Relaxed structures: GeO2

In GeO2, one O atom in 24 (site 2 of 2) was replaced by N or P. All runs used one cell of 36 atoms, in which the atoms and the lattice relaxed.

GeO2 (I-4), relaxed in r2SCAN:
{"group": "I-4", "cell": {"a": 9.017, "c": 5.051}, "sites": [["Ge", "8g", 0.1749, 0.8249, 0.001], ["O", "8g", 0.0004, 0.1967, 0.1438], ["O", "8g", 0.1931, 0.3057, 0.7479]]}

GeO2 (I-4), relaxed in HSE06:
{"group": "I-4", "cell": {"a": 9.083, "c": 5.122}, "sites": [["Ge", "8g", 0.1753, 0.8246, 0.5005], ["O", "8g", 0.0002, 0.198, 0.6329], ["O", "8g", 0.1974, 0.3019, 0.2489]]}

N substituting for O (site 2 of 2) in GeO2 (I-4), 1 in 24, spin-polarized, relaxed in r2SCAN:
36
Lattice="-0.0575 9.0392 0.0277 9.0201 -0.0574 -0.0186 4.4971 4.4673 -7.573" pbc="T T T"
Ge 11.943 5.972 -7.557
Ge 6.038 11.916 -7.528
O 4.519 6.224 -6.839
O 4.447 11.716 -6.835
O 7.297 6.281 -6.364
O 10.692 11.687 -6.393
N 10.725 6.004 -6.193
O 7.19 11.793 -6.231
O 10.738 8.945 -5.774
O 7.159 9.02 -5.76
Ge 7.381 7.433 -5.06
Ge 10.544 10.544 -5.09
Ge 10.535 7.381 -5.009
Ge 7.386 10.579 -5.002
O 8.938 7.286 -4.283
O 8.986 10.76 -4.325
O 6.158 7.191 -3.847
O 2.729 10.815 -3.834
O 2.685 7.293 -3.705
O 6.233 10.713 -3.706
O 6.253 4.447 -3.251
O 2.705 4.519 -3.238
Ge 2.905 2.919 -2.558
Ge 6.054 6.037 -2.551
Ge 6.064 2.879 -2.502
Ge 2.901 6.08 -2.475
O 4.469 2.696 -1.806
O 4.497 6.247 -1.783
O 1.699 2.715 -1.321
O 7.275 6.234 -1.329
O 7.201 2.737 -1.193
O 1.749 6.233 -1.182
O 7.27 8.991 -0.771
O 1.751 9.019 -0.693
Ge 1.589 1.566 -0.019
Ge 7.414 7.404 -0.05

N substituting for O (site 2 of 2) in GeO2 (I-4), 1 in 24, spin-polarized, relaxed in PBEsol:
36
Lattice="-0.0564 9.0403 0.0263 9.0222 -0.0563 -0.0165 4.497 4.4696 -7.5816" pbc="T T T"
Ge 11.942 5.977 -7.559
Ge 6.039 11.919 -7.541
O 4.519 6.234 -6.823
O 4.448 11.715 -6.821
O 7.315 6.262 -6.366
O 10.68 11.715 -6.393
N 10.717 5.982 -6.19
O 7.211 11.809 -6.247
O 7.156 9.02 -5.79
O 10.748 8.952 -5.806
Ge 7.383 7.435 -5.063
Ge 10.545 10.548 -5.093
Ge 10.539 7.384 -5.024
Ge 7.386 10.581 -5.013
O 8.943 7.292 -4.267
O 8.986 10.766 -4.308
O 6.145 7.212 -3.846
O 2.743 10.794 -3.833
O 2.706 7.307 -3.72
O 6.215 10.701 -3.716
O 6.258 4.45 -3.276
O 2.703 4.517 -3.267
Ge 2.905 2.918 -2.558
Ge 6.055 6.039 -2.55
Ge 6.066 2.881 -2.506
Ge 2.9 6.08 -2.484
O 4.471 2.695 -1.785
O 4.495 6.251 -1.763
O 1.686 2.736 -1.316
O 7.288 6.218 -1.323
O 7.218 2.755 -1.193
O 1.727 6.22 -1.194
O 7.274 8.995 -0.792
O 1.755 9.022 -0.718
Ge 1.59 1.567 -0.016
Ge 7.415 7.408 -0.045

N substituting for O (site 2 of 2) in GeO2 (I-4), 1 in 24, spin-polarized, relaxed in HSE06:
36
Lattice="-0.0507 9.1004 0.0267 9.0906 -0.0506 -0.0178 4.535 4.5024 -7.6864" pbc="T T T"
Ge 12.038 6.026 -7.679
Ge 6.098 12.001 -7.645
O 4.553 6.288 -7.001
O 4.495 11.786 -6.995
O 7.314 6.358 -6.451
O 10.827 11.745 -6.478
N 10.843 6.093 -6.299
O 7.221 11.838 -6.333
O 10.841 9.018 -5.804
O 7.209 9.082 -5.789
Ge 10.636 10.628 -5.162
Ge 10.628 7.439 -5.084
Ge 7.443 7.483 -5.131
Ge 7.449 10.658 -5.083
O 9.018 7.323 -4.404
O 9.061 10.853 -4.449
O 6.255 7.215 -3.895
O 2.715 10.923 -3.884
O 2.68 7.307 -3.767
O 6.325 10.832 -3.771
O 2.717 4.549 -3.229
O 6.317 4.487 -3.244
Ge 2.928 2.938 -2.592
Ge 6.109 6.088 -2.584
Ge 6.117 2.903 -2.545
Ge 2.926 6.128 -2.516
O 4.51 2.705 -1.893
O 4.534 6.309 -1.867
O 1.757 2.705 -1.333
O 7.294 6.311 -1.337
O 7.224 2.724 -1.22
O 1.803 6.318 -1.208
O 7.32 9.052 -0.73
O 1.781 9.086 -0.647
Ge 1.603 1.584 -0.015
Ge 7.476 7.456 -0.044

P substituting for O (site 2 of 2) in GeO2 (I-4), 1 in 24, spin-polarized, relaxed in r2SCAN:
36
Lattice="-0.1827 9.055 0.1083 9.0439 -0.1824 -0.1052 4.52 4.3444 -7.6195" pbc="T T T"
Ge 6.081 5.926 -7.596
Ge 6.028 11.812 -7.547
O 4.487 6.09 -6.901
O 4.457 11.543 -6.831
P 10.158 5.377 -6.376
O 10.747 11.492 -6.439
O 7.22 6.197 -6.295
O 7.209 11.704 -6.276
O 10.675 8.769 -5.792
O 7.058 8.943 -5.76
Ge 10.504 10.371 -5.117
Ge 10.402 7.205 -5.022
Ge 7.282 7.383 -5.009
Ge 7.335 10.505 -5.025
O 8.947 10.667 -4.371
O 8.828 7.292 -4.196
O 6.058 7.14 -3.799
O 6.136 10.686 -3.778
O 2.591 7.264 -3.671
O 2.625 10.784 -3.74
O 6.215 4.379 -3.318
O 2.671 4.478 -3.217
Ge 6.096 2.786 -2.606
Ge 2.926 2.876 -2.548
Ge 5.993 5.933 -2.548
Ge 2.848 6.048 -2.454
O 4.519 2.618 -1.858
O 4.449 6.159 -1.759
O 7.296 2.547 -1.37
O 1.759 2.731 -1.268
O 7.216 6.023 -1.315
O 1.709 6.253 -1.156
O 7.335 8.79 -0.883
O 1.679 9.073 -0.597
Ge 7.439 1.298 -0.143
Ge 7.43 7.235 -0.088

P substituting for O (site 2 of 2) in GeO2 (I-4), 1 in 24, spin-polarized, relaxed in HSE06:
36
Lattice="-0.1669 9.1222 0.1068 9.1054 -0.1668 -0.1029 4.5559 4.388 -7.7374" pbc="T T T"
Ge 6.142 5.986 -7.715
Ge 6.084 11.909 -7.662
O 4.533 6.165 -7.068
O 4.499 11.625 -6.994
P 10.278 5.476 -6.467
O 10.865 11.57 -6.533
O 7.253 6.29 -6.403
O 7.235 11.766 -6.372
O 10.786 8.863 -5.82
O 7.099 9.019 -5.794
Ge 10.595 10.48 -5.196
Ge 10.494 7.291 -5.088
Ge 7.341 7.442 -5.093
Ge 7.395 10.593 -5.105
O 9.02 10.765 -4.498
O 8.9 7.349 -4.312
O 6.147 7.163 -3.866
O 6.231 10.814 -3.837
O 2.621 10.917 -3.804
O 2.587 7.293 -3.718
O 6.285 4.424 -3.313
O 2.681 4.52 -3.206
Ge 6.146 2.818 -2.648
Ge 2.949 2.904 -2.588
Ge 6.049 5.993 -2.588
Ge 2.875 6.103 -2.487
O 4.554 2.636 -1.947
O 4.49 6.229 -1.842
O 7.316 2.549 -1.395
O 1.815 2.711 -1.29
O 7.24 6.121 -1.332
O 1.77 6.338 -1.171
O 7.38 8.87 -0.845
O 1.713 9.137 -0.549
Ge 7.501 1.329 -0.151
Ge 7.482 7.302 -0.085
